Relaxed structures: B2NP

Biaxial strain was applied to B2NP in the (10-10) plane. Positive strain is tensile. Indices refer to the conventional cell of the ordered crystal (R3m). The atoms and the rest of the lattice relaxed, so that the only stress is the imposed one.

B2NP (R3m), relaxed in HSE06 (VASP):
{"group": "R3m", "cell": {"a": 2.891, "c": 14.381}, "sites": [["B", "3a", 0, 0, 0.5106], ["B", "3a", 0, 0, 0.9871], ["N", "3a", 0, 0, 0.8778], ["P", "3a", 0, 0, 0.3745]]}

B2NP (R3m), relaxed in WC (SIESTA):
{"group": "R3m", "cell": {"a": 2.908, "c": 14.495}, "sites": [["B", "3a", 0, 0, 0.0134], ["B", "3a", 0, 0, 0.489], ["N", "3a", 0, 0, 0.1224], ["P", "3a", 0, 0, 0.6252]]}

B2NP (R3m), +1.5% biaxial strain in the (10-10) plane, relaxed in HSE06 (VASP):
{"group": "Cm", "cell": {"a": 4.982, "b": 2.934, "c": 5.14, "beta": 108.82}, "sites": [["B", "2a", 0.0144, 0, 0.039], ["B", "2a", 0.4871, 0, 0.4682], ["N", "2a", 0.1232, 0, 0.3657], ["P", "2a", 0.1252, 0.5, 0.8772]]}

B2NP (R3m), +1.5% biaxial strain in the (10-10) plane, relaxed in PBEsol (VASP):
{"group": "Cm", "cell": {"a": 4.982, "b": 2.937, "c": 5.15, "beta": 108.74}, "sites": [["B", "2a", 0.0149, 0, 0.0398], ["B", "2a", 0.487, 0, 0.468], ["N", "2a", 0.1233, 0, 0.366], ["P", "2a", 0.1248, 0.5, 0.8762]]}

B2NP (R3m), +1.5% biaxial strain in the (10-10) plane, relaxed in r2SCAN (VASP):
{"group": "Cm", "cell": {"a": 5.01, "b": 2.952, "c": 5.156, "beta": 108.92}, "sites": [["B", "2a", 0.014, 0, 0.0373], ["B", "2a", 0.487, 0, 0.4697], ["N", "2a", 0.1236, 0, 0.3655], ["P", "2a", 0.1254, 0.5, 0.8775]]}

B2NP (R3m), +1.5% biaxial strain in the (10-10) plane, relaxed in WC (SIESTA):
{"group": "Cm", "cell": {"a": 5.011, "b": 2.952, "c": 5.179, "beta": 108.75}, "sites": [["B", "2a", 0.0151, 0, 0.0406], ["B", "2a", 0.4869, 0, 0.4671], ["N", "2a", 0.1232, 0, 0.3661], ["P", "2a", 0.1249, 0.5, 0.8761]]}

B2NP (R3m), +3% biaxial strain in the (10-10) plane, relaxed in HSE06 (VASP):
{"group": "Cm", "cell": {"a": 4.96, "b": 2.978, "c": 5.206, "beta": 108.51}, "sites": [["B", "2a", 0.0159, 0, 0.0392], ["B", "2a", 0.4848, 0, 0.4682], ["N", "2a", 0.1243, 0, 0.3646], ["P", "2a", 0.125, 0.5, 0.878]]}

B2NP (R3m), +3% biaxial strain in the (10-10) plane, relaxed in PBEsol (VASP):
{"group": "Cm", "cell": {"a": 4.956, "b": 2.98, "c": 5.216, "beta": 108.41}, "sites": [["B", "2a", 0.0165, 0, 0.0402], ["B", "2a", 0.4848, 0, 0.468], ["N", "2a", 0.1243, 0, 0.3649], ["P", "2a", 0.1244, 0.5, 0.8769]]}

B2NP (R3m), +3% biaxial strain in the (10-10) plane, relaxed in r2SCAN (VASP):
{"group": "Cm", "cell": {"a": 4.988, "b": 2.995, "c": 5.224, "beta": 108.64}, "sites": [["B", "2a", 0.0155, 0, 0.0375], ["B", "2a", 0.4843, 0, 0.4697], ["N", "2a", 0.125, 0, 0.3645], ["P", "2a", 0.1252, 0.5, 0.8783]]}

B2NP (R3m), +3% biaxial strain in the (10-10) plane, relaxed in WC (SIESTA):
{"group": "Cm", "cell": {"a": 4.987, "b": 2.995, "c": 5.244, "beta": 108.38}, "sites": [["B", "2a", 0.0167, 0, 0.041], ["B", "2a", 0.485, 0, 0.4672], ["N", "2a", 0.1239, 0, 0.365], ["P", "2a", 0.1245, 0.5, 0.8768]]}

B2NP (R3m), +4.5% biaxial strain in the (10-10) plane, relaxed in HSE06 (VASP):
{"group": "Cm", "cell": {"a": 4.942, "b": 3.021, "c": 5.274, "beta": 108.24}, "sites": [["B", "2a", 0.0173, 0, 0.0394], ["B", "2a", 0.4826, 0, 0.468], ["N", "2a", 0.1254, 0, 0.3636], ["P", "2a", 0.1248, 0.5, 0.879]]}

B2NP (R3m), +4.5% biaxial strain in the (10-10) plane, relaxed in PBEsol (VASP):
{"group": "Cm", "cell": {"a": 4.936, "b": 3.024, "c": 5.283, "beta": 108.12}, "sites": [["B", "2a", 0.018, 0, 0.0405], ["B", "2a", 0.4826, 0, 0.4679], ["N", "2a", 0.1253, 0, 0.3638], ["P", "2a", 0.124, 0.5, 0.8778]]}

B2NP (R3m), +4.5% biaxial strain in the (10-10) plane, relaxed in r2SCAN (VASP):
{"group": "Cm", "cell": {"a": 4.97, "b": 3.039, "c": 5.294, "beta": 108.43}, "sites": [["B", "2a", 0.0169, 0, 0.0376], ["B", "2a", 0.4817, 0, 0.4696], ["N", "2a", 0.1265, 0, 0.3634], ["P", "2a", 0.125, 0.5, 0.8793]]}

B2NP (R3m), +4.5% biaxial strain in the (10-10) plane, relaxed in WC (SIESTA):
{"group": "Cm", "cell": {"a": 4.967, "b": 3.039, "c": 5.311, "beta": 108.07}, "sites": [["B", "2a", 0.0182, 0, 0.0413], ["B", "2a", 0.483, 0, 0.4672], ["N", "2a", 0.1247, 0, 0.3639], ["P", "2a", 0.1241, 0.5, 0.8776]]}

B2NP (R3m), +4.5% biaxial strain in the (10-10) plane, other dimensions held, relaxed in HSE06 (VASP):
{"group": "Cm", "cell": {"a": 5.007, "b": 3.021, "c": 5.28, "beta": 108.43}, "sites": [["B", "2a", 0.0162, 0, 0.0389], ["B", "2a", 0.4834, 0, 0.4683], ["N", "2a", 0.125, 0, 0.3634], ["P", "2a", 0.1255, 0.5, 0.8794]]}

B2NP (R3m), +4.5% biaxial strain in the (10-10) plane, other dimensions held, relaxed in PBEsol (VASP):
{"group": "Cm", "cell": {"a": 5.011, "b": 3.024, "c": 5.292, "beta": 108.4}, "sites": [["B", "2a", 0.0166, 0, 0.0397], ["B", "2a", 0.4833, 0, 0.4682], ["N", "2a", 0.125, 0, 0.3636], ["P", "2a", 0.125, 0.5, 0.8785]]}

B2NP (R3m), +4.5% biaxial strain in the (10-10) plane, other dimensions held, relaxed in r2SCAN (VASP):
{"group": "Cm", "cell": {"a": 5.037, "b": 3.039, "c": 5.295, "beta": 108.48}, "sites": [["B", "2a", 0.0157, 0, 0.0371], ["B", "2a", 0.4827, 0, 0.4699], ["N", "2a", 0.1259, 0, 0.3633], ["P", "2a", 0.1257, 0.5, 0.8797]]}

B2NP (R3m), +4.5% biaxial strain in the (10-10) plane, other dimensions held, relaxed in WC (SIESTA):
{"group": "Cm", "cell": {"a": 5.037, "b": 3.039, "c": 5.321, "beta": 108.39}, "sites": [["B", "2a", 0.0169, 0, 0.0405], ["B", "2a", 0.4836, 0, 0.4675], ["N", "2a", 0.1245, 0, 0.3637], ["P", "2a", 0.1249, 0.5, 0.8783]]}
